Zr8Pt4Zn3Hg (Immm)

This crystal was derived from Zr2AuZn (I4/mmm) by replacing 25% of the Zn by Hg in an ordered pattern, then replacing Au by Pt.

How was it computed?
Structure relaxed by PBEsol in the program VASP. Relaxed separately: the machine-learned potential MACE-MPA-0 and r2SCAN (VASP).

Computing times, on virtual CPUs of a shared Intel Xeon server
Method | k-points | One run
PBEsol (VASP) | 5×5×5 | 3.8 min on 4 CPUs
MVS (VASP) | 5×5×5 | 4.7 min on 8 CPUs
r2SCAN (VASP) | 5×5×5 | 3.1 min on 16 CPUs
MACE-MPA-0 | n/a | under 1 s on 1 CPU
One run is the wall time to compute the 16-atom cell from scratch, at fixed geometry with those k-points, plus any analysis of its bands, orbitals and charges, which differs between methods.

The density of states is a broadened average over interpolated bands, and can be 20% or more from the value at the Fermi level itself.

Where are the atoms?
The crystal is orthorhombic, Immm (No. 71), with a = 6.108 Å, b = 7.955 Å, c = 11.922 Å. Its sites are Hg 2d (0, 1/2, 0); Zn 4i (0, 0, 0.2577), 2b (1/2, 0, 0); Zr 16o (0.252, 0.243, 0.1260); Pt 2a (0, 0, 0), 4j (1/2, 0, 0.2481), 2c (0, 0, 1/2).

What does the calculation predict?
Formation energy (eV/atom): PBEsol gives −0.578, MACE-MPA-0 gives −0.549, r2SCAN gives −0.602
Volume per atom (Å³): PBEsol gives 18.10, MACE-MPA-0 gives 19.09, r2SCAN gives 18.67
Density of states within 0.4 eV of E_F (states/eV per atom): PBEsol gives 0.96, r2SCAN gives 0.88

It has no band gap in PBEsol, and the states at the Fermi level are mainly Zr d.

What is known of its stability?
At 0 K, MACE-MPA-0 finds it unstable, with imaginary vibration at the zone centre (down to 33i cm⁻¹).